Tetragonal Au8Cu from first principles

The starting structure is a calculated one from the Alexandria database (agm003266819).

Method
We optimised the atoms and lattice with plane-wave r2SCAN in our DFT code, keeping the symmetry. For comparison we relaxed it with PBEsol (our DFT code) and the machine-learned potential MACE-MPA-0.

Computing times, on virtual CPUs of a shared AMD EPYC server
Method | k-points | One run
r2SCAN (our DFT code) | 9×9×9 | 1.8 min on 1 CPU
r2SCAN (VASP) | 9×9×9 | not given
PBEsol (our DFT code) | 9×9×9 | 70 s on 1 CPU
r2SCAN+D3(BJ) (our DFT code) | 9×9×9 | 83 s on 2 CPUs
HSE06 (our DFT code) | 9×9×9 | 77 s on 16 CPUs
MACE-MPA-0 | n/a | under 1 s on 1 CPU
One run is the wall time to compute the 9-atom cell from scratch, at fixed geometry with those k-points, plus any analysis of its bands, orbitals and charges, which differs between methods.

The density of states is a broadened average over interpolated bands, and can be 20% or more from the value at the Fermi level itself.

Structure
The crystal is tetragonal (I4/mmm). Its primitive cell in fractional coordinates:
a, b, c = 6.498, 6.498, 6.498 Å; α, β, γ = 95.39°, 95.39°, 144.3°
Cu 0 0 0
Au 0.3387 0.3387 0.6774
Au 0.6613 0.6613 0.3226
Au 0.3387 0.6613 0
Au 0.6613 0.3387 0
Au 0 0.3293 0.3293
Au 0 0.6707 0.6707
Au 0.3293 0 0.3293
Au 0.6707 0 0.6707

Properties
Property | Method and value
Formation energy (eV/atom) | r2SCAN gives −0.009, PBEsol gives −0.008, MACE-MPA-0 gives −0.005
Volume per atom (Å³) | r2SCAN gives 16.94, PBEsol gives 16.45, MACE-MPA-0 gives 17.50
Bulk modulus (GPa) | PBEsol gives 175, MACE-MPA-0 gives 135
Density of states at E_F (states/eV per atom) | r2SCAN gives 0.26, PBEsol gives 0.26
Highest phonon at Γ (cm⁻¹) | PBEsol gives 146, MACE-MPA-0 gives 128

It has no band gap in r2SCAN. It has none in HSE06 either.

Stability
At 0 K, PBEsol finds no imaginary vibration at the zone centre.